Relaxed structures: MgMnF4

In MgMnF4, every Mn atom was replaced by Fe, Ni or Cu. Each began in the structure of MgMnF4, and the atoms and the lattice relaxed within its symmetry.

MgCuF4 (Cmmm), held on the lattice of MgMnF4, spin-polarized, relaxed in PBE (VASP):
{"group": "Cmmm", "cell": {"a": 6.826, "b": 6.848, "c": 3.195}, "sites": [["Cu", "2c", 0, 0.5, 0.5], ["F", "4g", 0.1939, 0.5, 0], ["F", "4j", 0, 0.1889, 0.5], ["Mg", "2a", 0, 0, 0]]}
